Relaxed structures: LiBr

One point defect at a time was put into LiBr: Br vacancy; Li vacancy; Br interstitial. The perfect cell has 54 atoms. Its lattice was held, and the atoms relaxed.

A neutral Br vacancy in LiBr (Fm-3m), 54-atom cell, spin-polarized, relaxed in r2SCAN:
{"group": "Fm-3m", "cell": {"a": 16.44}, "sites": [["Br", "24e", 0, 0, 0.1668], ["Br", "32f", 0.1667, 0.1667, 0.1667], ["Br", "48i", 0, 0.1659, 0.3341], ["Li", "4a", 0, 0, 0], ["Li", "24e", 0, 0, 0.3365], ["Li", "32f", 0.1665, 0.1665, 0.3335], ["Li", "48h", 0, 0.1662, 0.1662]]}

A neutral Li vacancy in LiBr (Fm-3m), 54-atom cell, relaxed in r2SCAN:
{"group": "Fm-3m", "cell": {"a": 16.44}, "sites": [["Br", "4b", 0, 0, 0.5], ["Br", "24e", 0, 0, 0.1707], ["Br", "32f", 0.1668, 0.1668, 0.1668], ["Br", "48i", 0, 0.167, 0.333], ["Li", "24e", 0, 0, 0.3328], ["Li", "32f", 0.1662, 0.1662, 0.3338], ["Li", "48h", 0, 0.1633, 0.1633]]}
